Relaxed structures: Zn2SeTe

Hydrostatic pressure was applied to Zn2SeTe. The atoms and the lattice relaxed at each pressure.

Zn2SeTe (P3m1), at 2 GPa, relaxed in PBEsol (VASP):
{"group": "P3m1", "cell": {"a": 4.087, "c": 6.729}, "sites": [["Se", "1a", 0, 0, 0.877], ["Te", "1c", "2/3", "1/3", 0.3719], ["Zn", "1a", 0, 0, 0.5178], ["Zn", "1c", "2/3", "1/3", 0.9853]]}

Zn2SeTe (P3m1), at 4 GPa, relaxed in PBEsol (VASP):
{"group": "P3m1", "cell": {"a": 4.046, "c": 6.671}, "sites": [["Se", "1a", 0, 0, 0.8773], ["Te", "1c", "2/3", "1/3", 0.3711], ["Zn", "1a", 0, 0, 0.5185], ["Zn", "1c", "2/3", "1/3", 0.985]]}

Zn2SeTe (P3m1), at 6 GPa, relaxed in PBEsol (VASP):
{"group": "P3m1", "cell": {"a": 4.01, "c": 6.62}, "sites": [["Se", "1a", 0, 0, 0.8777], ["Te", "1c", "2/3", "1/3", 0.3705], ["Zn", "1a", 0, 0, 0.5191], ["Zn", "1c", "2/3", "1/3", 0.9847]]}

Zn2SeTe (P3m1), at 8 GPa, relaxed in PBEsol (VASP):
{"group": "P3m1", "cell": {"a": 3.977, "c": 6.575}, "sites": [["Se", "1a", 0, 0, 0.878], ["Te", "1c", "2/3", "1/3", 0.3699], ["Zn", "1a", 0, 0, 0.5196], ["Zn", "1c", "2/3", "1/3", 0.9845]]}
